Relaxed structures: BaCu2SnGe

Biaxial strain was applied to BaCu2SnGe in the (001) plane. Positive strain is tensile. The atoms and the rest of the lattice relaxed, so that the only stress is the imposed one.

BaCu2SnGe (I4mm), relaxed in r2SCAN:
{"group": "I4mm", "cell": {"a": 4.5, "c": 10.838}, "sites": [["Ba", "2a", 0, 0, 0.0061], ["Cu", "4b", 0, 0.5, 0.2424], ["Ge", "2a", 0, 0, 0.6401], ["Sn", "2a", 0, 0, 0.3689]]}

BaCu2SnGe (I4mm), relaxed in PBEsol:
{"group": "I4mm", "cell": {"a": 4.456, "c": 10.681}, "sites": [["Ba", "2a", 0, 0, 0.9941], ["Cu", "4b", 0, 0.5, 0.2579], ["Ge", "2a", 0, 0, 0.3603], ["Sn", "2a", 0, 0, 0.6297]]}

BaCu2SnGe (I4mm), relaxed in HSE06:
{"group": "I4mm", "cell": {"a": 4.538, "c": 10.77}, "sites": [["Ba", "2a", 0, 0, 0.006], ["Cu", "4b", 0, 0.5, 0.2425], ["Ge", "2a", 0, 0, 0.6366], ["Sn", "2a", 0, 0, 0.3725]]}

BaCu2SnGe (I4mm), -1.2% biaxial strain in the (001) plane, relaxed in r2SCAN:
{"group": "I4mm", "cell": {"a": 4.446, "c": 10.98}, "sites": [["Ba", "2a", 0, 0, 0.007], ["Cu", "4b", 0, 0.5, 0.2421], ["Ge", "2a", 0, 0, 0.6402], ["Sn", "2a", 0, 0, 0.3687]]}

BaCu2SnGe (I4mm), -1.2% biaxial strain in the (001) plane, relaxed in PBEsol:
{"group": "I4mm", "cell": {"a": 4.402, "c": 10.817}, "sites": [["Ba", "2a", 0, 0, 0.0068], ["Cu", "4b", 0, 0.5, 0.2418], ["Ge", "2a", 0, 0, 0.6392], ["Sn", "2a", 0, 0, 0.3704]]}

BaCu2SnGe (I4mm), -1.2% biaxial strain in the (001) plane, relaxed in HSE06:
{"group": "I4mm", "cell": {"a": 4.484, "c": 10.892}, "sites": [["Ba", "2a", 0, 0, 0.9931], ["Cu", "4b", 0, 0.5, 0.2578], ["Ge", "2a", 0, 0, 0.3638], ["Sn", "2a", 0, 0, 0.6274]]}

BaCu2SnGe (I4mm), +1.2% biaxial strain in the (001) plane, relaxed in r2SCAN:
{"group": "I4mm", "cell": {"a": 4.554, "c": 10.71}, "sites": [["Ba", "2a", 0, 0, 0.0053], ["Cu", "4b", 0, 0.5, 0.2427], ["Ge", "2a", 0, 0, 0.6401], ["Sn", "2a", 0, 0, 0.3691]]}

BaCu2SnGe (I4mm), +1.2% biaxial strain in the (001) plane, relaxed in PBEsol:
{"group": "I4mm", "cell": {"a": 4.509, "c": 10.558}, "sites": [["Ba", "2a", 0, 0, 0.995], ["Cu", "4b", 0, 0.5, 0.2577], ["Ge", "2a", 0, 0, 0.3598], ["Sn", "2a", 0, 0, 0.6299]]}

BaCu2SnGe (I4mm), +1.2% biaxial strain in the (001) plane, relaxed in HSE06:
{"group": "I4mm", "cell": {"a": 4.593, "c": 10.653}, "sites": [["Ba", "2a", 0, 0, 0.005], ["Cu", "4b", 0, 0.5, 0.2428], ["Ge", "2a", 0, 0, 0.6371], ["Sn", "2a", 0, 0, 0.3724]]}

BaCu2SnGe (I4mm), +2.4% biaxial strain in the (001) plane, relaxed in r2SCAN:
{"group": "I4mm", "cell": {"a": 4.608, "c": 10.592}, "sites": [["Ba", "2a", 0, 0, 0.0044], ["Cu", "4b", 0, 0.5, 0.2431], ["Ge", "2a", 0, 0, 0.6403], ["Sn", "2a", 0, 0, 0.3691]]}

BaCu2SnGe (I4mm), +2.4% biaxial strain in the (001) plane, relaxed in PBEsol:
{"group": "I4mm", "cell": {"a": 4.563, "c": 10.442}, "sites": [["Ba", "2a", 0, 0, 0.0042], ["Cu", "4b", 0, 0.5, 0.2426], ["Ge", "2a", 0, 0, 0.6407], ["Sn", "2a", 0, 0, 0.3698]]}

BaCu2SnGe (I4mm), +2.4% biaxial strain in the (001) plane, relaxed in HSE06:
{"group": "I4mm", "cell": {"a": 4.647, "c": 10.537}, "sites": [["Ba", "2a", 0, 0, 0.0041], ["Cu", "4b", 0, 0.5, 0.2431], ["Ge", "2a", 0, 0, 0.6375], ["Sn", "2a", 0, 0, 0.3722]]}

BaCu2SnGe (I4mm), +2.4% biaxial strain in the (001) plane, other dimensions held, relaxed in r2SCAN:
{"group": "I4mm", "cell": {"a": 4.608, "c": 10.838}, "sites": [["Ba", "2a", 0, 0, 0.0053], ["Cu", "4b", 0, 0.5, 0.2429], ["Ge", "2a", 0, 0, 0.6411], ["Sn", "2a", 0, 0, 0.3679]]}

BaCu2SnGe (I4mm), +2.4% biaxial strain in the (001) plane, other dimensions held, relaxed in PBEsol:
{"group": "I4mm", "cell": {"a": 4.563, "c": 10.681}, "sites": [["Ba", "2a", 0, 0, 0.0051], ["Cu", "4b", 0, 0.5, 0.2424], ["Ge", "2a", 0, 0, 0.6411], ["Sn", "2a", 0, 0, 0.3689]]}

BaCu2SnGe (I4mm), +2.4% biaxial strain in the (001) plane, other dimensions held, relaxed in HSE06:
{"group": "I4mm", "cell": {"a": 4.647, "c": 10.769}, "sites": [["Ba", "2a", 0, 0, 0.0051], ["Cu", "4b", 0, 0.5, 0.2429], ["Ge", "2a", 0, 0, 0.6374], ["Sn", "2a", 0, 0, 0.3718]]}
